Monoclinic YScIn2Al8N12 from first principles

This crystal was modelled from ScInAl4N6 (Cm; itself made from InAl2N3 by substitution) by replacing 50% of the Sc by Y in an ordered pattern.

The geometry is from PBE (VASP, 520 eV cutoff) under symmetry constraints. Single-point runs followed with r2SCAN+rVV10 (VASP). Values from the machine-learned potential PET-OMat-S follow a separate relaxation.

Computing times, on virtual CPUs of a shared server
Method | k-points | One run
PBE (VASP) | 4×3×3 | 3.4 min on 4 CPUs
r2SCAN+rVV10 (VASP) | 4×3×3 | 5.6 min on 8 CPUs
PET-OMat-S | n/a | under 1 s on 1 CPU
One run is the wall time to compute the 24-atom cell from scratch, at fixed geometry with those k-points, plus any analysis of its bands, orbitals and charges, which differs between methods.

The crystal is monoclinic, Cm (No. 8), with a = 11.793 Å, b = 9.931 Å, c = 5.696 Å, β = 118.8°. Its sites are N 4b (0.0665, 0.318, 0.715), 4b (0.0740, 0.192, 0.221), 4b (0.3211, 0.316, 0.674), 4b (0.3209, 0.187, 0.170), 2a (0.0475, 0, 0.764), 2a (0.5413, 0, 0.235), 2a (0.3000, 0, 0.594), 2a (0.7896, 0, 0.088); Al 4b (0.2508, 0.328, 0.913), 4b (0.2568, 0.174, 0.418), 4b (0.0047, 0.330, 0.339), 4b (0.0061, 0.174, 0.846); Y 2a (0.0133, 0, 0.337); Sc 2a (0.5131, 0, 0.835); In 2a (0.2617, 0, 0.941), 2a (0.7559, 0, 0.435).

Band gap (eV): PBE gives 2.46, r2SCAN+rVV10 gives 2.92
Formation energy (eV/atom): PBE gives −1.168, PET-OMat-S gives −1.223
Volume per atom (Å³): PBE gives 12.18, PET-OMat-S gives 12.17
Bulk modulus (GPa): PET-OMat-S gives 165

In PBE the gap is indirect; the valence edge is mainly N p; the conduction edge is mainly N s and In s.

At 0 K, PET-OMat-S finds no imaginary vibration in a supercell of 48 atoms. Its PBE energy of mixing from ScInAl4N6 and YInAl4N6 in the Cm structure is +4 meV/atom.